Crystal record: Ba2CaAl2P4 (C2/m)

The starting structure is a calculated one from the Alexandria database (agm004564662).

Method
HSE06: hybrid DFT (VASP), gave the structure
r2SCAN: meta-GGA DFT (VASP), relaxed for itself
PET-OMat-S+D3(BJ): machine-learned potential, relaxed for itself

Computing times, on virtual CPUs of a shared Intel Xeon server
Method | k-points | One run
HSE06 (VASP) | 4×2×4 | 7.6 min on 16 CPUs
r2SCAN (VASP) | 7×4×7 | 7.7 min on 2 CPUs
TPSS (VASP) | 7×4×7 | 18 min on 1 CPU
TASK (VASP) | 7×4×7 | 10 min on 1 CPU
SCAN0 (VASP) | 4×2×4 | 4.5 min on 16 CPUs
PET-OMat-S+D3(BJ) | n/a | under 1 s on 1 CPU
One run is the wall time to compute the 9-atom cell from scratch, at fixed geometry with those k-points, plus any analysis of its bands, orbitals and charges, which differs between methods. Semilocal runs correct the energies, forces and stresses of HSE06 (VASP) for a coarse k-mesh, and a single run's time leaves them out.

The formation energy's elemental references include orthorhombic P. The HSE06 k-mesh is coarse, which can put its gap about 0.05 eV off.

Structure
data_Ba2CaAl2P4
_symmetry_space_group_name_H-M 'C2/m'
_symmetry_Int_Tables_number 12
_cell_length_a 15.652
_cell_length_b 4.018
_cell_length_c 7.6
_cell_angle_alpha 90
_cell_angle_beta 109.95
_cell_angle_gamma 90
loop_
_atom_site_label
_atom_site_fract_x
_atom_site_fract_y
_atom_site_fract_z
Al1 0.3289 0 0.0234
P1 0.2114 0 0.1738
P2 0.4719 0 0.2476
Ca1 0 0 0
Ba1 0.1229 0 0.5438

Properties
Band gap (eV): HSE06 gives 1.07, r2SCAN gives 0.73
Formation energy (eV/atom): HSE06 gives −1.109, r2SCAN gives −1.173, PET-OMat-S+D3(BJ) gives −1.005
Volume per atom (Å³): HSE06 gives 24.96, r2SCAN gives 25.10, PET-OMat-S+D3(BJ) gives 24.26
Bulk modulus (GPa): PET-OMat-S+D3(BJ) gives 51

In HSE06 the gap is indirect; the conduction edge is mainly Ba d and Al s. SCAN0 typically makes a semiconductor's gap 0.7 eV too wide. The hybrid SCAN0 in the program VASP disagrees on the band gap, giving 1.92 eV. PBEsol in the program Quantum ESPRESSO disagrees on the band gap, giving 0.26 eV.

Stability
At 0 K, PET-OMat-S+D3(BJ) finds no imaginary vibration in a supercell of 18 atoms.